Relaxed structures: BaLa2Co

In BaLa2Co, a fraction x of the Co atoms was replaced by Cu. Every composition used one cell of 12 atoms with 3 of these sites, and the atoms and the lattice relaxed.

BaLa2Co (P-3m1), relaxed in PBEsol:
{"group": "P-3m1", "cell": {"a": 4.058, "c": 9.645}, "sites": [["Ba", "1a", 0, 0, 0], ["Co", "1b", 0, 0, 0.5], ["La", "2d", "1/3", "2/3", 0.3527]]}

BaLa2Co (P-3m1), relaxed in HSE06:
{"group": "P-3m1", "cell": {"a": 4.147, "c": 10.063}, "sites": [["Ba", "1a", 0, 0, 0], ["Co", "1b", 0, 0, 0.5], ["La", "2d", "1/3", "2/3", 0.6417]]}

BaLa2Co (P-3m1), relaxed in HISS:
{"group": "P-3m1", "cell": {"a": 4.152, "c": 10.125}, "sites": [["Ba", "1a", 0, 0, 0], ["Co", "1b", 0, 0, 0.5], ["La", "2d", "1/3", "2/3", 0.6412]]}

Ba3La6Co2Cu (P-31m), unstable to distortion according to a learned potential, relaxed in r2SCAN:
{"group": "P-31m", "cell": {"a": 7.294, "c": 9.953}, "sites": [["Ba", "1a", 0, 0, 0], ["Ba", "2c", "1/3", "2/3", 0], ["Co", "2d", "1/3", "2/3", 0.5], ["Cu", "1b", 0, 0, 0.5], ["La", "6k", 0, 0.354, 0.6461]]}

Ba3La6Co2Cu (P-31m), unstable to distortion according to a learned potential, relaxed in HSE06:
{"group": "P-31m", "cell": {"a": 7.336, "c": 10.072}, "sites": [["Ba", "1a", 0, 0, 0], ["Ba", "2c", "1/3", "2/3", 0], ["Co", "2d", "1/3", "2/3", 0.5], ["Cu", "1b", 0, 0, 0.5], ["La", "6k", 0, 0.3565, 0.6448]]}

Ba3La6Co2Cu (P-31m), unstable to distortion according to a learned potential, relaxed in HISS:
{"group": "P-31m", "cell": {"a": 7.359, "c": 10.142}, "sites": [["Ba", "1a", 0, 0, 0], ["Ba", "2c", "1/3", "2/3", 0], ["Co", "2d", "1/3", "2/3", 0.5], ["Cu", "1b", 0, 0, 0.5], ["La", "6k", 0, 0.3574, 0.3557]]}

Ba3La6CoCu2 (P-31m), relaxed in HISS:
{"group": "P-31m", "cell": {"a": 7.518, "c": 10.08}, "sites": [["Ba", "1a", 0, 0, 0], ["Ba", "2c", "1/3", "2/3", 0], ["Co", "1b", 0, 0, 0.5], ["Cu", "2d", "1/3", "2/3", 0.5], ["La", "6k", 0, 0.3079, 0.6492]]}

BaLa2Cu (P-3m1), relaxed in PBEsol (doubtful):
{"group": "P-3m1", "cell": {"a": 4.113, "c": 9.792}, "sites": [["Ba", "1a", 0, 0, 0], ["Cu", "1b", 0, 0, 0.5], ["La", "2d", "1/3", "2/3", 0.6688]]}

BaLa2Cu (P-3m1), relaxed in r2SCAN:
{"group": "P-3m1", "cell": {"a": 4.193, "c": 10.289}, "sites": [["Ba", "1a", 0, 0, 0], ["Cu", "1b", 0, 0, 0.5], ["La", "2d", "1/3", "2/3", 0.3362]]}

BaLa2Cu (P-3m1), relaxed in HSE06:
{"group": "P-3m1", "cell": {"a": 4.204, "c": 10.463}, "sites": [["Ba", "1a", 0, 0, 0], ["Cu", "1b", 0, 0, 0.5], ["La", "2d", "1/3", "2/3", 0.6663]]}

BaLa2Cu (P-3m1), relaxed in HISS:
{"group": "P-3m1", "cell": {"a": 4.202, "c": 10.661}, "sites": [["Ba", "1a", 0, 0, 0], ["Cu", "1b", 0, 0, 0.5], ["La", "2d", "1/3", "2/3", 0.6669]]}
